Trigonal Ta2W4Mo from first principles

The starting structure is a calculated one from the Alexandria database (agm005964014).

VASP relaxed the cell in r2SCAN, with PBE PAW potentials (Mo_sv, Ta_pv, W_sv), a 450 eV cutoff, Gaussian smearing of 0.1 eV. A copy was also relaxed with the machine-learned potential PET-OMat-S.

Computing times, on virtual CPUs of a shared Intel Xeon server
Method | k-points | One run
r2SCAN (VASP) | 10×10×10 | not given
r2SCAN (GPAW) | 10×10×10 | 8.2 min on 8 CPUs
SCAN+rVV10 (VASP) | 10×10×10 | not given
LAK (VASP) | 10×10×10 | not given
PET-OMat-S | n/a | under 1 s on 1 CPU
PBEsol+DMFT (w2dynamics) | 10×10×10 | not given
One run is the wall time to compute the 7-atom cell from scratch, at fixed geometry with those k-points, plus any analysis of its bands, orbitals and charges, which differs between methods. DMFT's k-points and times are for primitive cells, which can have fewer atoms, and one run covers its bands and all the iterations of its loop.

The density of states is a broadened average over interpolated bands, and can be 20% or more from the value at the Fermi level itself.

The crystal is trigonal (R-3m). Its primitive cell in POSCAR format:
Ta2W4Mo
1.0
0 -3.9076 -2.2561
0 3.9076 -2.2561
6.5193 1.3025 2.2561
Mo Ta W
1 2 4
Direct
0 0 0
0.5727 0.2863 0.859
0.4273 0.7137 0.141
0.2826 0.1413 0.4239
0.7174 0.8587 0.5761
0.8627 0.4313 0.294
0.1373 0.5687 0.706

At 0 K, PET-OMat-S finds no imaginary vibration in a supercell of 56 atoms.

Formation energy (eV/atom): r2SCAN gives −0.124, PET-OMat-S gives −0.118
Volume per atom (Å³): r2SCAN gives 16.42, PET-OMat-S gives 16.62
Bulk modulus (GPa): PET-OMat-S gives 261
Density of states at E_F (states/eV per atom): r2SCAN gives 0.37

It has no band gap in r2SCAN, and the states at the Fermi level are mainly W d and Ta d. Dynamical mean-field theory (PBEsol+DMFT in w2dynamics; U = 3.2 eV and J = 0.53 eV on Mo d) describes the paramagnet at 600 K. Such results depend on U and J. The paramagnet is a Fermi liquid. It has a mass enhancement of 1.0 and no large unscreened d moment.